Relaxed structures: Hf3C2Sb

Biaxial strain was applied to Hf3C2Sb in the (0001) plane. Positive strain is tensile. Indices refer to the conventional cell of the ordered crystal (P63/mmc). The atoms and the rest of the lattice relaxed, so that the only stress is the imposed one.

Hf3C2Sb (P63/mmc), relaxed in r2SCAN (VASP):
{"group": "P6_3/mmc", "cell": {"a": 3.361, "c": 19.138}, "sites": [["C", "4f", "1/3", "2/3", 0.5714], ["Hf", "2a", 0, 0, 0], ["Hf", "4f", "1/3", "2/3", 0.1307], ["Sb", "2b", 0, 0, 0.25]]}

Hf3C2Sb (P63/mmc), relaxed in PBEsol (VASP):
{"group": "P6_3/mmc", "cell": {"a": 3.332, "c": 19.09}, "sites": [["C", "4f", "1/3", "2/3", 0.5709], ["Hf", "2a", 0, 0, 0], ["Hf", "4f", "1/3", "2/3", 0.1307], ["Sb", "2b", 0, 0, 0.25]]}

Hf3C2Sb (P63/mmc), relaxed in LDA (GPAW):
{"group": "P6_3/mmc", "cell": {"a": 3.312, "c": 18.926}, "sites": [["C", "4f", "1/3", "2/3", 0.5711], ["Hf", "2a", 0, 0, 0], ["Hf", "4f", "1/3", "2/3", 0.1311], ["Sb", "2b", 0, 0, 0.25]]}

Hf3C2Sb (P63/mmc), relaxed in BEEF-vdW (VASP):
{"group": "P6_3/mmc", "cell": {"a": 3.367, "c": 19.292}, "sites": [["C", "4f", "1/3", "2/3", 0.5709], ["Hf", "2a", 0, 0, 0], ["Hf", "4f", "1/3", "2/3", 0.1303], ["Sb", "2b", 0, 0, 0.25]]}

Hf3C2Sb (P63/mmc), -1.5% biaxial strain in the (0001) plane, relaxed in r2SCAN (VASP):
{"group": "P6_3/mmc", "cell": {"a": 3.311, "c": 19.33}, "sites": [["C", "4f", "1/3", "2/3", 0.571], ["Hf", "2a", 0, 0, 0], ["Hf", "4f", "1/3", "2/3", 0.1308], ["Sb", "2b", 0, 0, 0.25]]}

Hf3C2Sb (P63/mmc), -1.5% biaxial strain in the (0001) plane, relaxed in PBEsol (VASP):
{"group": "P6_3/mmc", "cell": {"a": 3.282, "c": 19.292}, "sites": [["C", "4f", "1/3", "2/3", 0.5705], ["Hf", "2a", 0, 0, 0], ["Hf", "4f", "1/3", "2/3", 0.1307], ["Sb", "2b", 0, 0, 0.25]]}

Hf3C2Sb (P63/mmc), -1.5% biaxial strain in the (0001) plane, relaxed in BEEF-vdW (VASP):
{"group": "P6_3/mmc", "cell": {"a": 3.317, "c": 19.489}, "sites": [["C", "4f", "1/3", "2/3", 0.5705], ["Hf", "2a", 0, 0, 0], ["Hf", "4f", "1/3", "2/3", 0.1304], ["Sb", "2b", 0, 0, 0.25]]}

Hf3C2Sb (P63/mmc), -0.75% biaxial strain in the (0001) plane, relaxed in r2SCAN (VASP):
{"group": "P6_3/mmc", "cell": {"a": 3.336, "c": 19.235}, "sites": [["C", "4f", "1/3", "2/3", 0.5712], ["Hf", "2a", 0, 0, 0], ["Hf", "4f", "1/3", "2/3", 0.1307], ["Sb", "2b", 0, 0, 0.25]]}

Hf3C2Sb (P63/mmc), -0.75% biaxial strain in the (0001) plane, relaxed in PBEsol (VASP):
{"group": "P6_3/mmc", "cell": {"a": 3.307, "c": 19.189}, "sites": [["C", "4f", "1/3", "2/3", 0.5707], ["Hf", "2a", 0, 0, 0], ["Hf", "4f", "1/3", "2/3", 0.1307], ["Sb", "2b", 0, 0, 0.25]]}

Hf3C2Sb (P63/mmc), -0.75% biaxial strain in the (0001) plane, relaxed in BEEF-vdW (VASP):
{"group": "P6_3/mmc", "cell": {"a": 3.342, "c": 19.39}, "sites": [["C", "4f", "1/3", "2/3", 0.5707], ["Hf", "2a", 0, 0, 0], ["Hf", "4f", "1/3", "2/3", 0.1304], ["Sb", "2b", 0, 0, 0.25]]}

Hf3C2Sb (P63/mmc), +0.75% biaxial strain in the (0001) plane, relaxed in r2SCAN (VASP):
{"group": "P6_3/mmc", "cell": {"a": 3.386, "c": 19.041}, "sites": [["C", "4f", "1/3", "2/3", 0.5717], ["Hf", "2a", 0, 0, 0], ["Hf", "4f", "1/3", "2/3", 0.1307], ["Sb", "2b", 0, 0, 0.25]]}

Hf3C2Sb (P63/mmc), +0.75% biaxial strain in the (0001) plane, relaxed in PBEsol (VASP):
{"group": "P6_3/mmc", "cell": {"a": 3.357, "c": 18.993}, "sites": [["C", "4f", "1/3", "2/3", 0.5711], ["Hf", "2a", 0, 0, 0], ["Hf", "4f", "1/3", "2/3", 0.1306], ["Sb", "2b", 0, 0, 0.25]]}

Hf3C2Sb (P63/mmc), +0.75% biaxial strain in the (0001) plane, relaxed in BEEF-vdW (VASP):
{"group": "P6_3/mmc", "cell": {"a": 3.392, "c": 19.196}, "sites": [["C", "4f", "1/3", "2/3", 0.5712], ["Hf", "2a", 0, 0, 0], ["Hf", "4f", "1/3", "2/3", 0.1303], ["Sb", "2b", 0, 0, 0.25]]}

Hf3C2Sb (P63/mmc), +1.5% biaxial strain in the (0001) plane, relaxed in r2SCAN (VASP):
{"group": "P6_3/mmc", "cell": {"a": 3.411, "c": 18.938}, "sites": [["C", "4f", "1/3", "2/3", 0.572], ["Hf", "2a", 0, 0, 0], ["Hf", "4f", "1/3", "2/3", 0.1308], ["Sb", "2b", 0, 0, 0.25]]}

Hf3C2Sb (P63/mmc), +1.5% biaxial strain in the (0001) plane, relaxed in PBEsol (VASP):
{"group": "P6_3/mmc", "cell": {"a": 3.382, "c": 18.895}, "sites": [["C", "4f", "1/3", "2/3", 0.5714], ["Hf", "2a", 0, 0, 0], ["Hf", "4f", "1/3", "2/3", 0.1306], ["Sb", "2b", 0, 0, 0.25]]}

Hf3C2Sb (P63/mmc), +1.5% biaxial strain in the (0001) plane, relaxed in LDA (GPAW):
{"group": "P6_3/mmc", "cell": {"a": 3.362, "c": 18.725}, "sites": [["C", "4f", "1/3", "2/3", 0.5716], ["Hf", "2a", 0, 0, 0], ["Hf", "4f", "1/3", "2/3", 0.131], ["Sb", "2b", 0, 0, 0.25]]}

Hf3C2Sb (P63/mmc), +1.5% biaxial strain in the (0001) plane, relaxed in BEEF-vdW (VASP):
{"group": "P6_3/mmc", "cell": {"a": 3.418, "c": 19.101}, "sites": [["C", "4f", "1/3", "2/3", 0.5714], ["Hf", "2a", 0, 0, 0], ["Hf", "4f", "1/3", "2/3", 0.1302], ["Sb", "2b", 0, 0, 0.25]]}

Hf3C2Sb (P63/mmc), +1.5% biaxial strain in the (0001) plane, other dimensions held, relaxed in r2SCAN (VASP):
{"group": "P6_3/mmc", "cell": {"a": 3.411, "c": 19.138}, "sites": [["C", "4f", "1/3", "2/3", 0.5717], ["Hf", "2a", 0, 0, 0], ["Hf", "4f", "1/3", "2/3", 0.1303], ["Sb", "2b", 0, 0, 0.25]]}

Hf3C2Sb (P63/mmc), +1.5% biaxial strain in the (0001) plane, other dimensions held, relaxed in PBEsol (VASP):
{"group": "P6_3/mmc", "cell": {"a": 3.382, "c": 19.091}, "sites": [["C", "4f", "1/3", "2/3", 0.5711], ["Hf", "2a", 0, 0, 0], ["Hf", "4f", "1/3", "2/3", 0.1301], ["Sb", "2b", 0, 0, 0.25]]}

Hf3C2Sb (P63/mmc), +1.5% biaxial strain in the (0001) plane, other dimensions held, relaxed in BEEF-vdW (VASP):
{"group": "P6_3/mmc", "cell": {"a": 3.418, "c": 19.292}, "sites": [["C", "4f", "1/3", "2/3", 0.5712], ["Hf", "2a", 0, 0, 0], ["Hf", "4f", "1/3", "2/3", 0.1298], ["Sb", "2b", 0, 0, 0.25]]}
